Mn4Fe2B (Fd-3m)

The starting structure is that of Mo4Ni2C (Fd-3m), with Ni replaced by Fe, Mo replaced by Mn, and C replaced by B.

VASP relaxed the atoms and the lattice in PBE, with PBE PAW potentials (B, Mn_pv, Fe_pv), a 520 eV cutoff, Gaussian smearing of 0.1 eV and 4×4×4 k-points along the computed cell's own vectors. The spins are collinear and spin–orbit coupling is left out, so no moment has an orbital part. An atom's moment is the part within a sphere round it, so the atoms' moments needn't add up to the cell's. In a test, such moments on V to Ni lay typically 0.2 to 0.4 μB from measured ordered moments.

Computing times, on virtual CPUs of a shared server
Method | k-points | Work | Runs | Total CPU time
PBE (VASP) | 4×4×4 | 1 cell of 28 atoms, relaxed | 5 | 3.7 h
A total includes any relaxation, mostly from another method's geometry, and further runs for band edges, spin states, other properties or references, whose cells and meshes can differ.

The PBE formation energy is against the pure elements, each relaxed by the same method, and has no fitted corrections. In a test on known compounds, such values lay typically 0.05 eV per atom from measured enthalpies, and over 0.18 in one case of ten.

Net spin moment of the 28-atom cell: PBE gives 20.92 μB
Formation energy: PBE gives 0.074 eV/atom
Volume: PBE gives 10.77 Å³ per atom

In PBE the state given has antiparallel spins that don't cancel, and no gap or one of under 0.1 eV. Its spins started with sizes of 4 μB on Mn and 3 μB on Fe. The crystal was relaxed from a start with parallel spins. No other order was tried, so the true one is left open. The relaxation kept the symmetry of the atoms and their starting spins. Any distortions of under 0.02 Å were then averaged out.

As the formation energy is positive, the crystal is unstable against its elements in this method.

The crystal is cubic (Fd-3m). Its 28-atom cell in fractional coordinates:
a, b, c = 7.527, 7.527, 7.527 Å; α, β, γ = 60°, 60°, 60°
B 0.125 0.125 0.125
B 0.125 0.125 0.625
B 0.625 0.125 0.125
B 0.125 0.625 0.125
Mn 0.625 0.625 0.625
Mn 0.1991 0.8009 0.8009
Mn 0.4491 0.4491 0.0509
Mn 0.1991 0.1991 0.8009
Mn 0.1991 0.8009 0.1991
Mn 0.8009 0.1991 0.8009
Mn 0.0509 0.4491 0.0509
Mn 0.0509 0.4491 0.4491
Mn 0.4491 0.0509 0.0509
Mn 0.4491 0.0509 0.4491
Mn 0.8009 0.8009 0.1991
Mn 0.0509 0.0509 0.4491
Mn 0.125 0.625 0.625
Mn 0.625 0.625 0.125
Mn 0.625 0.125 0.625
Mn 0.8009 0.1991 0.1991
Fe 0.4182 0.4182 0.7455
Fe 0.8318 0.8318 0.8318
Fe 0.7455 0.4182 0.4182
Fe 0.8318 0.5045 0.8318
Fe 0.5045 0.8318 0.8318
Fe 0.8318 0.8318 0.5045
Fe 0.4182 0.4182 0.4182
Fe 0.4182 0.7455 0.4182

Spin moments in μB, in the same order of atoms:
PBE: −0.17 −0.17 −0.17 −0.17 −1.29 2.17 2.17 2.17 2.17 2.17 2.17 2.17 2.17 2.17 2.17 2.17 −1.29 −1.29 −1.29 2.17 0.09 0.09 0.09 0.09 0.09 0.09 0.09 0.09